Relaxed structures: MnNi2Zn

In MnNi2Zn, every Mn atom was replaced by Ti, Fe or Re. Each began in the structure of MnNi2Zn, and the atoms and the lattice relaxed within its symmetry.

TiNi2Zn (Pmmm), relaxed in optB88-vdW (SIESTA):
{"group": "Pmmm", "cell": {"a": 2.971, "b": 2.99, "c": 5.672}, "sites": [["Ni", "2q", 0, 0, 0.252], ["Ti", "1h", 0.5, 0.5, 0.5], ["Zn", "1f", 0.5, 0.5, 0]]}

FeNi2Zn (Pmmm), spin-polarized, relaxed in PBE (VASP):
{"group": "Pmmm", "cell": {"a": 2.591, "b": 3.445, "c": 5.278}, "sites": [["Fe", "1h", 0.5, 0.5, 0.5], ["Ni", "2q", 0, 0, 0.2576], ["Zn", "1f", 0.5, 0.5, 0]]}

FeNi2Zn (Pmmm), spin-polarized, relaxed in optB88-vdW (SIESTA):
{"group": "Pmmm", "cell": {"a": 2.588, "b": 3.383, "c": 5.264}, "sites": [["Fe", "1h", 0.5, 0.5, 0.5], ["Ni", "2q", 0, 0, 0.2562], ["Zn", "1f", 0.5, 0.5, 0]]}

ReNi2Zn (Pmmm), relaxed in optB88-vdW (SIESTA):
{"group": "Pmmm", "cell": {"a": 2.585, "b": 3.692, "c": 5.212}, "sites": [["Ni", "2q", 0, 0, 0.2567], ["Re", "1h", 0.5, 0.5, 0.5], ["Zn", "1f", 0.5, 0.5, 0]]}

ReNi2Zn (Pmmm), held on the lattice of MnNi2Zn, relaxed in PBE (VASP):
{"group": "Pmmm", "cell": {"a": 2.789, "b": 3.186, "c": 5.488}, "sites": [["Ni", "2q", 0, 0, 0.2479], ["Re", "1h", 0.5, 0.5, 0.5], ["Zn", "1f", 0.5, 0.5, 0]]}
